Magnetic moments of MnVFeO4 (C2/c)

The starting structure is that of Mn2CrO4 (C2/c), with Cr replaced by V, and the Mn on one of its sites replaced by Fe.

Method
VASP relaxed the atoms and the lattice in PBE+U, with PBE PAW potentials (O, V_pv, Mn_pv, Fe_pv), a 520 eV cutoff, Gaussian smearing of 0.05 eV, U = 3.25 eV on V d, U = 3.9 eV on Mn d, U = 5.3 eV on Fe d and 5×5×5 k-points along the computed cell's own vectors. r2SCAN was run once at that geometry, with no U, from the same starting spins. The spins are collinear and spin–orbit coupling is left out, so no moment has an orbital part. An atom's moment is the part within a sphere round it, so the atoms' moments needn't add up to the cell's. In a test, such moments on V to Ni lay typically 0.2 to 0.4 μB from measured ordered moments. In a test, a search of spin orders like the one below ended with antiparallel spins for three in four known antiferromagnets, and with parallel ones for seven in eight ferromagnets.

Computing times, on virtual CPUs of a shared Intel Xeon server
Method | k-points | Work | Runs | Total CPU time
PBE+U (VASP) | 5×5×5 | 1 cell of 14 atoms, relaxed | 11 | 12 h
r2SCAN (VASP) | 5×5×5 | 1 cell of 14 atoms, fixed geometry | 1 | 60 min
A total includes any relaxation, mostly from another method's geometry, and further runs for band edges, spin states, other properties or references, whose cells and meshes can differ.

The PBE+U formation energy is against the pure elements, each relaxed by the same method but with no U on V, Mn or Fe. It includes the fitted corrections of Wang et al. (2021) that the Materials Project uses: −0.687 eV for each O, −1.700 eV for each V, −1.668 eV for each Mn and −2.256 eV for each Fe. In a test on known compounds, such values lay typically 0.05 eV per atom from measured enthalpies, and over 0.18 in one case of ten. It doesn't show whether the crystal is stable against other compounds.

Structure
The crystal is monoclinic, C2/c (No. 15), with a = 8.353 Å, b = 8.410 Å, c = 6.184 Å, β = 132.3°. These and the sites are of the conventional cell, and the computed one has 14 atoms.

Element | Site | Position | Spin moment in PBE+U (μB) | Spin moment in r2SCAN (μB)
O | 8f | 0.4879, 0.2407, 0.0071 | −0.02 | −0.06
O | 8f | 0.2763, 0.0132, 0.0392 | −0.05 | −0.08
V | 4b | 0, 1/2, 0 | 1.87 | 1.90
Mn | 4c | 1/4, 1/4, 0 | 3.90 | 3.96
Fe | 4e | 0, 0.1222, 1/4 | −3.71 | −3.73

Results
Net spin moment of the 14-atom cell: PBE+U gives 4.00 μB, r2SCAN gives 4.00 μB
Formation energy: PBE+U gives −2.084 eV/atom
Volume: PBE+U gives 11.47 Å³ per atom

In PBE+U the state given has antiparallel spins that don't cancel, and a gap at the computed k-points. Its spins started with sizes of 3 μB on V, 5 μB on Mn and 5 μB on Fe. The crystal was first relaxed from a start with parallel spins, and two other patterns of signs were then tried at that geometry. The lower lay 26 meV per atom of Fe, Mn or V below the first state, so it was relaxed in its turn and is the one given. The first had parallel spins, with a net moment of 20.00 μB for this cell. An order that wasn't tried may lie lower. The relaxation kept the symmetry of the atoms and their starting spins. Any distortions of under 0.02 Å were then averaged out.